Relaxed structures: LiPdGa2

Biaxial strain was applied to LiPdGa2 in the (001) plane. Positive strain is tensile. The atoms and the rest of the lattice relaxed, so that the only stress is the imposed one.

LiPdGa2 (Fm-3m), relaxed in AM05 (SIESTA):
{"group": "Fm-3m", "cell": {"a": 6.096}, "sites": [["Ga", "8c", 0.25, 0.25, 0.25], ["Li", "4b", 0, 0, 0.5], ["Pd", "4a", 0, 0, 0]]}

LiPdGa2 (Fm-3m), +0.8% biaxial strain in the (001) plane, relaxed in PBEsol (GPAW):
{"group": "I4/mmm", "cell": {"a": 4.343, "c": 6.022}, "sites": [["Ga", "4d", 0, 0.5, 0.25], ["Li", "2b", 0, 0, 0.5], ["Pd", "2a", 0, 0, 0]]}

LiPdGa2 (Fm-3m), +0.8% biaxial strain in the (001) plane, relaxed in r2SCAN (GPAW):
{"group": "I4/mmm", "cell": {"a": 4.354, "c": 6.034}, "sites": [["Ga", "4d", 0, 0.5, 0.25], ["Li", "2b", 0, 0, 0.5], ["Pd", "2a", 0, 0, 0]]}

LiPdGa2 (Fm-3m), +0.8% biaxial strain in the (001) plane, relaxed in AM05 (SIESTA):
{"group": "I4/mmm", "cell": {"a": 4.345, "c": 6.016}, "sites": [["Ga", "4d", 0, 0.5, 0.25], ["Li", "2b", 0, 0, 0.5], ["Pd", "2a", 0, 0, 0]]}

LiPdGa2 (Fm-3m), +1.6% biaxial strain in the (001) plane, relaxed in PBEsol (GPAW):
{"group": "I4/mmm", "cell": {"a": 4.378, "c": 5.956}, "sites": [["Ga", "4d", 0, 0.5, 0.25], ["Li", "2b", 0, 0, 0.5], ["Pd", "2a", 0, 0, 0]]}

LiPdGa2 (Fm-3m), +1.6% biaxial strain in the (001) plane, relaxed in r2SCAN (GPAW):
{"group": "I4/mmm", "cell": {"a": 4.388, "c": 5.967}, "sites": [["Ga", "4d", 0, 0.5, 0.25], ["Li", "2b", 0, 0, 0.5], ["Pd", "2a", 0, 0, 0]]}

LiPdGa2 (Fm-3m), +1.6% biaxial strain in the (001) plane, relaxed in AM05 (SIESTA):
{"group": "I4/mmm", "cell": {"a": 4.379, "c": 5.946}, "sites": [["Ga", "4d", 0, 0.5, 0.25], ["Li", "2b", 0, 0, 0.5], ["Pd", "2a", 0, 0, 0]]}

LiPdGa2 (Fm-3m), +2.4% biaxial strain in the (001) plane, relaxed in PBEsol (GPAW):
{"group": "I4/mmm", "cell": {"a": 4.412, "c": 5.889}, "sites": [["Ga", "4d", 0, 0.5, 0.25], ["Li", "2b", 0, 0, 0.5], ["Pd", "2a", 0, 0, 0]]}

LiPdGa2 (Fm-3m), +2.4% biaxial strain in the (001) plane, relaxed in PBE (VASP):
{"group": "I4/mmm", "cell": {"a": 4.48, "c": 5.97}, "sites": [["Ga", "4d", 0, 0.5, 0.25], ["Li", "2b", 0, 0, 0.5], ["Pd", "2a", 0, 0, 0]]}

LiPdGa2 (Fm-3m), +2.4% biaxial strain in the (001) plane, relaxed in r2SCAN (GPAW):
{"group": "I4/mmm", "cell": {"a": 4.423, "c": 5.898}, "sites": [["Ga", "4d", 0, 0.5, 0.25], ["Li", "2b", 0, 0, 0.5], ["Pd", "2a", 0, 0, 0]]}

LiPdGa2 (Fm-3m), +2.4% biaxial strain in the (001) plane, relaxed in AM05 (SIESTA):
{"group": "I4/mmm", "cell": {"a": 4.414, "c": 5.881}, "sites": [["Ga", "4d", 0, 0.5, 0.25], ["Li", "2b", 0, 0, 0.5], ["Pd", "2a", 0, 0, 0]]}

LiPdGa2 (Fm-3m), +2.4% biaxial strain in the (001) plane, other dimensions held, relaxed in PBEsol (GPAW):
{"group": "I4/mmm", "cell": {"a": 4.412, "c": 6.093}, "sites": [["Ga", "4d", 0, 0.5, 0.25], ["Li", "2b", 0, 0, 0.5], ["Pd", "2a", 0, 0, 0]]}

LiPdGa2 (Fm-3m), +2.4% biaxial strain in the (001) plane, other dimensions held, relaxed in r2SCAN (GPAW):
{"group": "I4/mmm", "cell": {"a": 4.423, "c": 6.108}, "sites": [["Ga", "4d", 0, 0.5, 0.25], ["Li", "2b", 0, 0, 0.5], ["Pd", "2a", 0, 0, 0]]}

LiPdGa2 (Fm-3m), +2.4% biaxial strain in the (001) plane, other dimensions held, relaxed in AM05 (SIESTA):
{"group": "I4/mmm", "cell": {"a": 4.414, "c": 6.096}, "sites": [["Ga", "4d", 0, 0.5, 0.25], ["Li", "2b", 0, 0, 0.5], ["Pd", "2a", 0, 0, 0]]}
